Ti3Ir2NiGaSi2 (Amm2)

This crystal was modelled from Ti3Ir2NiGa3 (P-62m) by replacing 66.7% of the Ga by Si in an ordered pattern.

The geometry is from r2SCAN (our DFT code, 500 eV cutoff) under symmetry constraints. Values from the machine-learned potential MACE-MPA-0 follow a separate relaxation.

Computing times, on virtual CPUs of a shared AMD EPYC server
Method | k-points | One run
r2SCAN (our DFT code) | 5×5×10 | 73 s on 1 CPU
MVS (VASP) | 5×5×10 | not given
r2SCAN+rVV10 (our DFT code) | 5×5×10 | 49 s on 1 CPU
MACE-MPA-0 | n/a | under 1 s on 1 CPU
One run is the wall time to compute the 9-atom cell from scratch, at fixed geometry with those k-points, plus any analysis of its bands, orbitals and charges, which differs between methods.

The properties listed below are for a state with no moment on Ni. The density of states is a broadened average over interpolated bands, and can be 20% or more from the value at the Fermi level itself.

The crystal is orthorhombic (Amm2). Its primitive cell in JSON:
{"lattice_angstrom": [[7.0743, -0.036, 0.0], [-3.5683, 6.1085, 0.0], [0.0, 0.0, 2.9339]], "species": ["Ti", "Ti", "Ti", "Ni", "Si", "Si", "Ga", "Ir", "Ir"], "fractional": [[0.3711, 0.0033, 0.0], [0.6265, 0.6265, 0.0], [0.0033, 0.3711, 0.0], [0.985, 0.985, 0.0], [0.7234, 0.0025, 0.5], [0.0025, 0.7234, 0.5], [0.2762, 0.2762, 0.5], [0.3367, 0.6751, 0.5], [0.6751, 0.3367, 0.5]]}

At 0 K, PBEsol in our DFT code finds no imaginary vibration at the zone centre. Its r2SCAN energy of mixing from Ti3Ir2NiGa3 and Ti3Ir2NiSi3 in the P-62m structure is −12 meV/atom.

Formation energy (eV/atom): r2SCAN gives −0.817, MACE-MPA-0 gives −0.805
Volume per atom (Å³): r2SCAN gives 14.05, MACE-MPA-0 gives 14.18
Bulk modulus (GPa): r2SCAN gives 202, MACE-MPA-0 gives 160
Density of states within 0.4 eV of E_F (states/eV per atom): r2SCAN gives 0.60
Shear modulus (GPa): r2SCAN gives 88, MACE-MPA-0 gives 69

It has no band gap in r2SCAN, and the states at the Fermi level are mainly Ti d.